VSiC2 (R3m)

This crystal was modelled from TiSiC2 (R3m; itself made from SiC by substitution) by replacing Ti by V.

How was it computed?
Structure relaxed by PBE in the program VASP. Relaxed separately: the machine-learned potential PET-MAD-S 1.6.

Computing times, on virtual CPUs of a shared server
Method | k-points | One run
PBE (VASP) | 14×14×14 | 1.9 min on 1 CPU
PET-MAD-S 1.6 | n/a | under 1 s on 1 CPU
One run is the wall time to compute the 4-atom cell from scratch, at fixed geometry with those k-points, plus any analysis of its bands, orbitals and charges, which differs between methods.

The density of states is a broadened average over interpolated bands, and can be 20% or more from the value at the Fermi level itself. The formation energy's elemental references include diamond-cubic C. The Fermi velocity is from interpolated bands, which at times puts it 10 to 20% too low.

Where are the atoms?
The crystal is trigonal (R3m). Its primitive cell in extended XYZ format, in Å:
4
Lattice="-1.553 -2.69 0 1.553 -2.69 0 -1.553 0.8967 5.2968" pbc="T T T"
C 0 -1.793 5.23
C -1.553 -0.897 2.713
Si 0 -1.793 3.285
V 0 -3.587 0.69

What does the calculation predict?
Property | Method and value
Formation energy (eV/atom) | PBE gives 0.054, PET-MAD-S 1.6 gives −0.085
Volume per atom (Å³) | PBE gives 11.06, PET-MAD-S 1.6 gives 10.89
Bulk modulus (GPa) | PET-MAD-S 1.6 gives 220
Density of states at E_F (states/eV per atom) | PBE gives 0.53
Mean Fermi velocity (10⁵ m/s) | PBE gives 2.6

It has no band gap in PBE, and the states at the Fermi level are mainly V d.

What is known of its stability?
At 0 K, PET-MAD-S 1.6 finds no imaginary vibration in a supercell of 16 atoms. In PBE it is unstable against its elements.